Relaxed structures: Co3Ni3Cd2C2

The Co and Ni atoms of Co3Ni3Cd2C2 were arranged in different patterns on the sites that they share. All patterns used one cell of 10 atoms with 6 of these sites, and the atoms and the lattice relaxed.

Co3Ni3Cd2C2 (Pmmm), relaxed in LDA (VASP):
{"group": "Pmmm", "cell": {"a": 3.711, "b": 3.809, "c": 7.521}, "sites": [["C", "2t", 0.5, 0.5, 0.2513], ["Cd", "1a", 0, 0, 0], ["Cd", "1c", 0, 0, 0.5], ["Co", "1h", 0.5, 0.5, 0.5], ["Co", "2r", 0, 0.5, 0.2511], ["Ni", "1f", 0.5, 0.5, 0], ["Ni", "2s", 0.5, 0, 0.2558]]}

Co3Ni3Cd2C2 (P4mm), spin-polarized, relaxed in LDA (VASP):
{"group": "P4mm", "cell": {"a": 3.758, "c": 7.525}, "sites": [["C", "1b", 0.5, 0.5, 0.2507], ["C", "1b", 0.5, 0.5, 0.7491], ["Cd", "1a", 0, 0, 0.0046], ["Cd", "1a", 0, 0, 0.5015], ["Co", "1b", 0.5, 0.5, 0.5041], ["Co", "2c", 0, 0.5, 0.2571], ["Ni", "1b", 0.5, 0.5, 0.998], ["Ni", "2c", 0, 0.5, 0.7477]]}
